Relaxed structures: PdAg2

Films of PdAg2 with (001) faces were cut to different thicknesses. Each has the bulk's composition, and bare surfaces. The in-plane lattice was held at the bulk's, and all atoms relaxed.

PdAg2 (I4/mmm), relaxed in r2SCAN (our DFT code):
{"group": "I4/mmm", "cell": {"a": 2.875, "c": 11.9}, "sites": [["Ag", "4e", 0, 0, 0.3365], ["Pd", "2a", 0, 0, 0]]}

PdAg2 (I4/mmm), relaxed in PBEsol (Quantum ESPRESSO):
{"group": "I4/mmm", "cell": {"a": 2.836, "c": 11.848}, "sites": [["Ag", "4e", 0, 0, 0.336], ["Pd", "2a", 0, 0, 0]]}

PdAg2 (I4/mmm), relaxed in LDA (GPAW):
{"group": "I4/mmm", "cell": {"a": 2.801, "c": 11.718}, "sites": [["Ag", "4e", 0, 0, 0.3358], ["Pd", "2a", 0, 0, 0]]}

PdAg2 (I4/mmm), relaxed in SCAN+rVV10 (VASP):
{"group": "I4/mmm", "cell": {"a": 2.856, "c": 11.786}, "sites": [["Ag", "4e", 0, 0, 0.3358], ["Pd", "2a", 0, 0, 0]]}

PdAg2 (I4/mmm), relaxed in r2SCAN+SOC (our DFT code):
{"group": "I4/mmm", "cell": {"a": 2.875, "c": 11.892}, "sites": [["Ag", "4e", 0, 0, 0.3365], ["Pd", "2a", 0, 0, 0]]}

PdAg2 (I4/mmm), relaxed in WC (SIESTA):
{"group": "I4/mmm", "cell": {"a": 2.851, "c": 11.807}, "sites": [["Ag", "4e", 0, 0, 0.3364], ["Pd", "2a", 0, 0, 0]]}

The (001) surface of PdAg2 (I4/mmm), 5.9 Å film, relaxed in r2SCAN (our DFT code):
3
Lattice="2.8751 0 0 0 2.8751 0 0 0 16.8827" pbc="T T F"
Ag 0 0 6.526
Pd 1.438 1.438 8.441
Ag 0 0 10.356

The (001) surface of PdAg2 (I4/mmm), 5.9 Å film, relaxed in PBEsol (Quantum ESPRESSO):
3
Lattice="2.8364 0 0 0 2.8364 0 0 0 16.8827" pbc="T T F"
Ag 0 0 6.525
Pd 1.418 1.418 8.441
Ag 0 0 10.358

The (001) surface of PdAg2 (I4/mmm), 5.9 Å film, relaxed in LDA (GPAW):
3
Lattice="2.8004 0 0 0 2.8004 0 0 0 16.8827" pbc="T T F"
Ag 0 0 6.547
Pd 1.4 1.4 8.441
Ag 0 0 10.336

The (001) surface of PdAg2 (I4/mmm), 5.9 Å film, relaxed in SCAN+rVV10 (VASP):
3
Lattice="2.8566 0 0 0 2.8566 0 0 0 16.8827" pbc="T T F"
Ag 0 0 6.527
Pd 1.428 1.428 8.441
Ag 0 0 10.356

The (001) surface of PdAg2 (I4/mmm), 5.9 Å film, relaxed in r2SCAN+SOC (our DFT code):
3
Lattice="2.8751 0 0 0 2.8751 0 0 0 16.8827" pbc="T T F"
Ag 0 0 6.528
Pd 1.438 1.438 8.441
Ag 0 0 10.355

The (001) surface of PdAg2 (I4/mmm), 5.9 Å film, relaxed in WC (SIESTA):
3
Lattice="2.8515 0 0 0 2.8515 0 0 0 16.8827" pbc="T T F"
Ag 0 0 6.538
Pd 1.426 1.426 8.441
Ag 0 0 10.344

The (001) surface of PdAg2 (I4/mmm), 11.8 Å film, relaxed in r2SCAN (our DFT code):
6
Lattice="2.8751 0 0 0 2.8751 0 0 0 22.8032" pbc="T T F"
Ag 0 0 6.512
Pd 1.438 1.438 8.426
Ag 0 0 10.374
Ag 1.438 1.438 12.43
Pd 0 0 14.377
Ag 1.438 1.438 16.292

The (001) surface of PdAg2 (I4/mmm), 11.8 Å film, relaxed in PBEsol (Quantum ESPRESSO):
6
Lattice="2.8364 0 0 0 2.8364 0 0 0 22.8032" pbc="T T F"
Ag 0 0 6.509
Pd 1.418 1.418 8.43
Ag 0 0 10.381
Ag 1.418 1.418 12.422
Pd 0 0 14.373
Ag 1.418 1.418 16.294

The (001) surface of PdAg2 (I4/mmm), 11.8 Å film, relaxed in LDA (GPAW):
6
Lattice="2.8004 0 0 0 2.8004 0 0 0 22.8032" pbc="T T F"
Ag 0 0 6.567
Pd 1.4 1.4 8.465
Ag 0 0 10.395
Ag 1.4 1.4 12.408
Pd 0 0 14.338
Ag 1.4 1.4 16.236

The (001) surface of PdAg2 (I4/mmm), 11.8 Å film, relaxed in r2SCAN+SOC (our DFT code):
6
Lattice="2.8751 0 0 0 2.8751 0 0 0 22.8032" pbc="T T F"
Ag 0 0 6.514
Pd 1.438 1.438 8.428
Ag 0 0 10.375
Ag 1.438 1.438 12.429
Pd 0 0 14.375
Ag 1.438 1.438 16.289

The (001) surface of PdAg2 (I4/mmm), 11.8 Å film, relaxed in WC (SIESTA):
6
Lattice="2.8515 0 0 0 2.8515 0 0 0 22.8032" pbc="T T F"
Ag 0 0 6.541
Pd 1.426 1.426 8.447
Ag 0 0 10.381
Ag 1.426 1.426 12.422
Pd 0 0 14.356
Ag 1.426 1.426 16.262

The (001) surface of PdAg2 (I4/mmm), 17.8 Å film, relaxed in r2SCAN (our DFT code):
9
Lattice="2.8751 0 0 0 2.8751 0 0 0 28.7238" pbc="T T F"
Ag 0 0 6.488
Pd 1.438 1.438 8.404
Ag 0 0 10.354
Ag 1.438 1.438 12.413
Pd 0 0 14.362
Ag 1.438 1.438 16.311
Ag 0 0 18.37
Pd 1.438 1.438 20.32
Ag 0 0 22.236

The (001) surface of PdAg2 (I4/mmm), 17.8 Å film, relaxed in PBEsol (Quantum ESPRESSO):
9
Lattice="2.8364 0 0 0 2.8364 0 0 0 28.7238" pbc="T T F"
Ag 0 0 6.502
Pd 1.418 1.418 8.422
Ag 0 0 10.372
Ag 1.418 1.418 12.413
Pd 0 0 14.362
Ag 1.418 1.418 16.311
Ag 0 0 18.352
Pd 1.418 1.418 20.302
Ag 0 0 22.222

The (001) surface of PdAg2 (I4/mmm), 17.8 Å film, relaxed in LDA (GPAW):
9
Lattice="2.8004 0 0 0 2.8004 0 0 0 28.7238" pbc="T T F"
Ag 0 0 6.594
Pd 1.4 1.4 8.492
Ag 0 0 10.421
Ag 1.4 1.4 12.434
Pd 0 0 14.362
Ag 1.4 1.4 16.289
Ag 0 0 18.303
Pd 1.4 1.4 20.232
Ag 0 0 22.13

The (001) surface of PdAg2 (I4/mmm), 17.8 Å film, relaxed in r2SCAN+SOC (our DFT code):
9
Lattice="2.8751 0 0 0 2.8751 0 0 0 28.7238" pbc="T T F"
Ag 0 0 6.493
Pd 1.438 1.438 8.408
Ag 0 0 10.357
Ag 1.438 1.438 12.414
Pd 0 0 14.362
Ag 1.438 1.438 16.31
Ag 0 0 18.366
Pd 1.438 1.438 20.316
Ag 0 0 22.231

The (001) surface of PdAg2 (I4/mmm), 17.8 Å film, relaxed in WC (SIESTA):
9
Lattice="2.8515 0 0 0 2.8515 0 0 0 28.7238" pbc="T T F"
Ag 0 0 6.544
Pd 1.426 1.426 8.45
Ag 0 0 10.387
Ag 1.426 1.426 12.428
Pd 0 0 14.362
Ag 1.426 1.426 16.296
Ag 0 0 18.337
Pd 1.426 1.426 20.273
Ag 0 0 22.18
